Computed properties of WReS4 (C2/m)

The starting structure is that of WS2 (P6_3/mmc), with 1/2 of the W replaced by Re in one ordered arrangement.

r2SCAN+D3(BJ): meta-GGA DFT (VASP), gave the structure

Computing times, on virtual CPUs of a shared AMD EPYC server
Method | k-points | One run
r2SCAN+D3(BJ) (VASP) | 10×6×10 | not given
r2SCAN+D3(BJ) (GPAW) | 10×6×10 | 33 min on 8 CPUs
One run is the wall time to compute the 12-atom cell from scratch, at fixed geometry with those k-points, plus any analysis of its bands, orbitals and charges, which differs between methods.

The formation energy's elemental references include the S8 molecule. The density of states is a broadened average over interpolated bands, and can be 20% or more from the value at the Fermi level itself.

Monoclinic, C2/m (No. 12), with a = 25.187 Å, b = 3.160 Å, c = 5.494 Å, β = 102.4°
S 4i (0.5597, 0, 0.228), 4i (0.8140, 0, 0.150), 4i (0.3096, 0, 0.644), 4i (0.0640, 0, 0.729)
W 4i (0.1251, 0, 0.440)
Re 4i (0.3751, 0, 0.025)

Property | r2SCAN+D3(BJ)
Formation energy (eV/atom) | −0.691
Volume per atom (Å³) | 17.80
Density of states within 0.4 eV of E_F (states/eV per atom) | 0.41

It has no band gap in r2SCAN+D3(BJ), and the states at the Fermi level are mainly Re d and W d.